Relaxed structures: URh2Si2

Biaxial strain was applied to URh2Si2 in the (110) plane. Positive strain is tensile. The atoms and the rest of the lattice relaxed, so that the only stress is the imposed one.

URh2Si2 (Fmmm), +0.75% biaxial strain in the (110) plane, spin-polarized, relaxed in PBEsol:
{"group": "Fmmm", "cell": {"a": 5.591, "b": 5.657, "c": 10.058}, "sites": [["Rh", "8f", 0.25, 0.25, 0.25], ["Si", "8i", 0, 0, 0.3834], ["U", "4a", 0, 0, 0]]}

URh2Si2 (Fmmm), +1.5% biaxial strain in the (110) plane, spin-polarized, relaxed in PBEsol:
{"group": "Fmmm", "cell": {"a": 5.573, "b": 5.699, "c": 10.133}, "sites": [["Rh", "8f", 0.25, 0.25, 0.25], ["Si", "8i", 0, 0, 0.3832], ["U", "4a", 0, 0, 0]]}

URh2Si2 (Fmmm), +2.25% biaxial strain in the (110) plane, spin-polarized, relaxed in PBEsol:
{"group": "Fmmm", "cell": {"a": 5.556, "b": 5.741, "c": 10.208}, "sites": [["Rh", "8f", 0.25, 0.25, 0.25], ["Si", "8i", 0, 0, 0.3828], ["U", "4a", 0, 0, 0]]}

URh2Si2 (Fmmm), +2.25% biaxial strain in the (110) plane, other dimensions held, spin-polarized, relaxed in PBEsol:
{"group": "Fmmm", "cell": {"a": 5.611, "b": 5.741, "c": 10.208}, "sites": [["Rh", "8f", 0.25, 0.25, 0.25], ["Si", "8i", 0, 0, 0.3824], ["U", "4a", 0, 0, 0]]}
